Relaxed structures: GeS2

In GeS2, one Ge atom in 12 (site 1 of 2) was replaced by B or Sn. All runs used one cell of 36 atoms, in which the atoms and the lattice relaxed.

B substituting for Ge (site 1 of 2) in GeS2 (Fdd2), 1 in 12, spin-polarized, relaxed in HSE06:
36
Lattice="0 0 8.5122 -10.7501 -0.0608 0 5.314 -11.1665 0" pbc="T T T"
Ge -3.859 -8.163 0.048
Ge -1.578 -3.064 0.048
S -4.486 -6.162 0.79
S -0.95 -5.065 0.79
S -4.901 -9.615 1.363
S -0.535 -1.612 1.363
Ge -2.718 -5.614 2.012
Ge -1.053 -8.649 2.086
S 1.099 -8.147 2.059
S -6.535 -3.081 2.059
Ge -4.383 -2.578 2.086
S -1.379 -10.802 2.731
S -4.057 -0.425 2.731
S -2.236 -7.303 3.409
S -3.201 -3.925 3.409
B -5.375 -0.03 4.093
S 3.702 -8.5 4.276
Ge 1.489 -8.21 4.261
Ge -6.925 -3.018 4.261
S -9.139 -2.727 4.276
S 0.869 -6.239 5.11
S -6.305 -4.989 5.11
S 0.337 -9.784 5.304
S -5.773 -1.443 5.304
Ge 2.657 -5.583 6.256
Ge -6.56 -8.713 6.438
S -4.359 -8.364 6.401
S -1.077 -2.863 6.401
Ge 1.124 -2.514 6.438
S 3.542 -10.622 7.227
S -8.978 -0.606 7.227
S 3.184 -7.164 7.724
S -8.62 -4.063 7.724
Ge 0 0 8.443
S -1.657 -8.53 8.466
S -3.779 -2.697 8.466

B substituting for Ge (site 1 of 2) in GeS2 (Fdd2), 1 in 12, spin-polarized, relaxed in PBEsol:
36
Lattice="0 0 8.1418 -10.8437 -0.0524 0 5.3684 -11.0545 0" pbc="T T T"
Ge -3.984 -8.042 0.022
Ge -1.491 -3.065 0.022
S -4.546 -6.006 0.73
S -0.93 -5.101 0.73
S -5.073 -9.445 1.36
S -0.402 -1.662 1.36
S 0.963 -8.163 1.859
S -6.439 -2.944 1.859
Ge -1.2 -8.657 2.041
Ge -2.738 -5.553 1.954
Ge -4.275 -2.45 2.041
S -1.604 -10.704 2.867
S -3.871 -0.403 2.867
S -2.303 -7.236 3.368
S -3.172 -3.871 3.368
B -5.422 -0.026 3.924
S 3.642 -8.398 3.968
Ge 1.433 -8.1 4.042
Ge -6.908 -3.007 4.042
S -9.117 -2.709 3.968
S 0.85 -6.094 4.841
S -6.325 -5.013 4.841
S 0.289 -9.649 5.162
S -5.764 -1.458 5.162
S -4.491 -8.253 6.003
Ge 2.684 -5.527 5.987
S -0.985 -2.854 6.003
Ge 4.161 -8.596 6.122
Ge -9.636 -2.511 6.122
S 3.561 -10.612 6.844
S -9.036 -0.494 6.844
S 3.158 -7.135 7.458
S -8.633 -3.971 7.458
S -1.803 -8.516 8.042
S -3.672 -2.591 8.042
Ge 0 0 8.075

B substituting for Ge (site 1 of 2) in GeS2 (Fdd2), 1 in 12, spin-polarized, relaxed in r2SCAN:
36
Lattice="0 0 8.1822 -10.9415 -0.0486 0 5.4211 -11.1547 0" pbc="T T T"
Ge -3.986 -8.136 0.017
Ge -1.535 -3.067 0.017
S -4.548 -6.108 0.737
S -0.972 -5.096 0.737
S -5.048 -9.552 1.359
S -0.472 -1.651 1.359
S 0.981 -8.218 1.884
S -6.502 -2.986 1.884
Ge -1.18 -8.698 2.039
Ge -2.76 -5.602 1.959
Ge -4.34 -2.505 2.039
S -1.584 -10.746 2.868
S -3.936 -0.457 2.868
S -2.291 -7.281 3.358
S -3.23 -3.922 3.358
B -5.471 -0.024 3.943
S 3.679 -8.495 4.001
S -9.2 -2.708 4.001
Ge 1.473 -8.187 4.059
Ge -6.993 -3.016 4.059
S 0.898 -6.188 4.875
S -6.418 -5.016 4.875
S 0.342 -9.745 5.174
S -5.862 -1.459 5.174
S -4.526 -8.325 6.047
Ge 2.711 -5.577 6.024
S -0.994 -2.878 6.047
Ge -6.72 -8.705 6.151
Ge 1.199 -2.499 6.151
S 3.626 -10.654 6.914
S -9.146 -0.55 6.914
S 3.218 -7.187 7.471
S -8.738 -4.016 7.471
S -1.801 -8.586 8.087
S -3.719 -2.617 8.087
Ge 0 0 8.132
